Relaxed structures: RuWO5

In RuWO5, every Ru atom was replaced by Nb or Mo. Each began in the structure of RuWO5, and the atoms and the lattice relaxed within its symmetry.

NbWO5 (Amm2), relaxed in r2SCAN:
{"group": "Amm2", "cell": {"a": 3.824, "b": 3.788, "c": 13.022}, "sites": [["Nb", "2a", 0, 0, 0.1423], ["O", "2a", 0, 0, 0.3207], ["O", "2a", 0, 0, 0.6903], ["O", "2a", 0, 0, 0.9956], ["O", "2b", 0.5, 0, 0.1459], ["O", "2b", 0.5, 0, 0.8519], ["W", "2a", 0, 0, 0.8532]]}

MoWO5 (Amm2), relaxed in r2SCAN:
{"group": "Amm2", "cell": {"a": 3.78, "b": 3.74, "c": 12.98}, "sites": [["Mo", "2a", 0, 0, 0.1435], ["O", "2a", 0, 0, 0.3135], ["O", "2a", 0, 0, 0.6925], ["O", "2a", 0, 0, 0.9966], ["O", "2b", 0.5, 0, 0.1441], ["O", "2b", 0.5, 0, 0.8534], ["W", "2a", 0, 0, 0.8563]]}

NbWO5 (Amm2), held on the lattice of RuWO5, relaxed in r2SCAN:
{"group": "Amm2", "cell": {"a": 3.728, "b": 3.913, "c": 12.324}, "sites": [["Nb", "2a", 0, 0, 0.854], ["O", "2a", 0, 0, 0.0044], ["O", "2a", 0, 0, 0.3269], ["O", "2a", 0, 0, 0.6658], ["O", "2b", 0.5, 0, 0.1602], ["O", "2b", 0.5, 0, 0.8318], ["W", "2a", 0, 0, 0.1569]]}

NbWO5 (Amm2), held on the lattice of RuWO5, relaxed in PBEsol:
{"group": "Amm2", "cell": {"a": 3.727, "b": 3.904, "c": 12.278}, "sites": [["Nb", "2a", 0, 0, 0.8526], ["O", "2a", 0, 0, 0.0045], ["O", "2a", 0, 0, 0.3283], ["O", "2a", 0, 0, 0.6655], ["O", "2b", 0.5, 0, 0.161], ["O", "2b", 0.5, 0, 0.831], ["W", "2a", 0, 0, 0.1572]]}
